Crystal record: Nb6CoRh (Pm-3)

This crystal was built from Nb3Rh (Pm-3n) by making a 1 + 1 superlattice of Rh and Co (001) planes.

Method
The geometry is from r2SCAN (our DFT code, 500 eV cutoff) under symmetry constraints. Values from the hybrid HSE06 (our DFT code), PBEsol (our DFT code) and the machine-learned potential SevenNet-0 follow a separate relaxation.

Computing times, on virtual CPUs of a shared AMD EPYC server
Method | k-points | One run
r2SCAN (our DFT code) | 7×7×7 | 22 s on 1 CPU
r2SCAN (GPAW) | 7×7×7 | not given
PBEsol (our DFT code) | 7×7×7 | 21 s on 1 CPU
r2SCAN-L (VASP) | 7×7×7 | not given
r2SCAN+rVV10 (our DFT code) | 7×7×7 | 19 s on 1 CPU
HSE06 (our DFT code) | 7×7×7 | 32 s on 8 CPUs
SevenNet-0 | n/a | under 1 s on 1 CPU
One run is the wall time to compute the 8-atom cell from scratch, at fixed geometry with those k-points, plus any analysis of its bands, orbitals and charges, which differs between methods.

The properties listed below are for a state with no moment on Co. HSE06 tends to make a metal's bands too wide and its moments too large, so a GGA is often nearer to measurement. The density of states is a broadened average over interpolated bands, and can be 20% or more from the value at the Fermi level itself.

Structure
data_Nb6CoRh
_symmetry_space_group_name_H-M 'Pm-3'
_symmetry_Int_Tables_number 200
_cell_length_a 5.104
_cell_length_b 5.104
_cell_length_c 5.104
_cell_angle_alpha 90
_cell_angle_beta 90
_cell_angle_gamma 90
loop_
_atom_site_label
_atom_site_fract_x
_atom_site_fract_y
_atom_site_fract_z
Nb1 0 0.5 0.2482
Co1 0 0 0
Rh1 0.5 0.5 0.5

Stability
At 0 K, SevenNet-0 finds no imaginary vibration in a supercell of 64 atoms.

Properties
Property | r2SCAN | HSE06 | PBEsol | SevenNet-0
Formation energy (eV/atom) | −0.157 | −0.126 | −0.170 | −0.134
Volume per atom (Å³) | 16.62 | 16.41 | 16.25 | 16.96
Bulk modulus (GPa) | n/a | n/a | n/a | 201
Density of states within 0.4 eV of E_F (states/eV per atom) | 0.87 | 0.59 | 0.97 | n/a

It has no band gap in r2SCAN, and the states at the Fermi level are mainly Nb d and Co d. It has none in HSE06 either.